Computed properties of Al2TaNbS8 (Immm)

Al2TaNbS8 was modelled from AlVS4 (Cmmm; itself made from SnO2 by substitution) by replacing V by Ta, then replacing 50% of the Ta by Nb in an ordered pattern.

Method
The geometry is from PBEsol (VASP, 450 eV cutoff) under symmetry constraints. Values from the machine-learned potential PET-MAD-S 1.6 follow a separate relaxation.

Computing times, on virtual CPUs of a shared server
Method | k-points | One run
PBEsol (VASP) | 6×6×6 | 2.8 min on 4 CPUs
PET-MAD-S 1.6 | n/a | under 1 s on 1 CPU
One run is the wall time to compute the 12-atom cell from scratch, at fixed geometry with those k-points, plus any analysis of its bands, orbitals and charges, which differs between methods.

A machine-learned potential finds that this structure, once disturbed, distorts and gains at least 18 meV per atom. The density of states is a broadened average over interpolated bands, and can be 20% or more from the value at the Fermi level itself. The formation energy's elemental references include the S8 molecule.

Structure
The crystal is orthorhombic (Immm). Its primitive cell in POSCAR format:
Al2TaNbS8
1.0
-4.009 -3.4276 -4.2217
4.009 -3.4276 4.2217
-4.009 -3.4276 4.2217
Al S Nb Ta
2 8 1 1
Direct
0.9993 0.9993 0
0.5007 0.5007 0
0.75 0.9445 0.8055
0.25 0.4446 0.8054
0.75 0.5555 0.1945
0.25 0.0554 0.1946
0.7991 0.5005 0.7014
0.2982 0.9995 0.7014
0.2018 0.5005 0.2986
0.7009 0.9995 0.2986
0.75 0.25 0.5
0.25 0.75 0.5

Stability
At 0 K, PET-MAD-S 1.6 finds it unstable against strain.

Properties
Formation energy (eV/atom): PBEsol gives −0.900, PET-MAD-S 1.6 gives −1.065
Volume per atom (Å³): PBEsol gives 19.34, PET-MAD-S 1.6 gives 19.82
Density of states within 0.4 eV of E_F (states/eV per atom): PBEsol gives 0.19

It has no band gap in PBEsol, and the states at the Fermi level are mainly S p.